Trigonal BaFe2TiO6 from first principles

BaFe2TiO6 was built from BaFe2HfO6 (R32; itself made from LaAlO3 by substitution) by replacing Hf by Ti.

We optimised the atoms and lattice with plane-wave PBEsol in VASP, keeping the symmetry. We then ran the hybrid HSE06 (VASP) on the result. For comparison we relaxed it with the machine-learned potential PET-OMat-S.

Computing times, on virtual CPUs of a shared server
Method | k-points | One run
PBEsol (VASP) | 6×6×6 | not given
r2SCAN (GPAW) | 6×6×6 | 8.1 min on 8 CPUs
HSE06 (VASP) | 3×3×3 | not given
PET-OMat-S | n/a | under 1 s on 1 CPU
One run is the wall time to compute the 10-atom cell from scratch, at fixed geometry with those k-points, plus any analysis of its bands, orbitals and charges, which differs between methods.

The HSE06 k-mesh misses a band edge, which was reached by a step of 0.11 eV along the PBEsol bands. In PBEsol, the valence edge lies off the points of symmetry and was only roughly located, which at times puts the hole mass 10% or more off. Bulk BaFe2TiO6 was computed with one antiparallel order, which can lower its symmetry. At its relaxed geometry under PBEsol, the parallel order ends about 370 meV per magnetic atom higher, and no other order was tried.

The crystal is trigonal (R3). Its primitive cell in POSCAR format:
BaFe2TiO6
1.0
-2.6553 1.533 -4.7424
2.6553 1.533 -4.7424
0 -3.066 -4.7424
O Fe Ba Ti
6 2 1 1
Direct
0.6499 0.0057 0.3294
0.0057 0.3294 0.6499
0.3294 0.6499 0.0057
0.9704 0.4601 0.0179
0.0179 0.9704 0.4601
0.4601 0.0179 0.9704
0.7481 0.7481 0.7481
0.2584 0.2584 0.2584
0.5104 0.5104 0.5104
0.0497 0.0497 0.0497

At 0 K, PET-OMat-S finds no imaginary vibration in a supercell of 80 atoms.

Property | Method and value
Band gap (eV) | PBEsol gives 0.69, HSE06 gives 3.06
Formation energy (eV/atom) | PBEsol gives −2.135
Volume per atom (Å³) | PBEsol gives 11.58, PET-OMat-S gives 12.32
Bulk modulus (GPa) | PET-OMat-S gives 136
Harmonic-mean hole mass (m_e) | PBEsol gives 1.88

In PBEsol the gap is nearly direct; the valence edge is mainly Fe d and O p; the conduction edge is mainly Fe d. In GPAW, PBEsol gives a harmonic-mean hole mass of 1.62 m_e.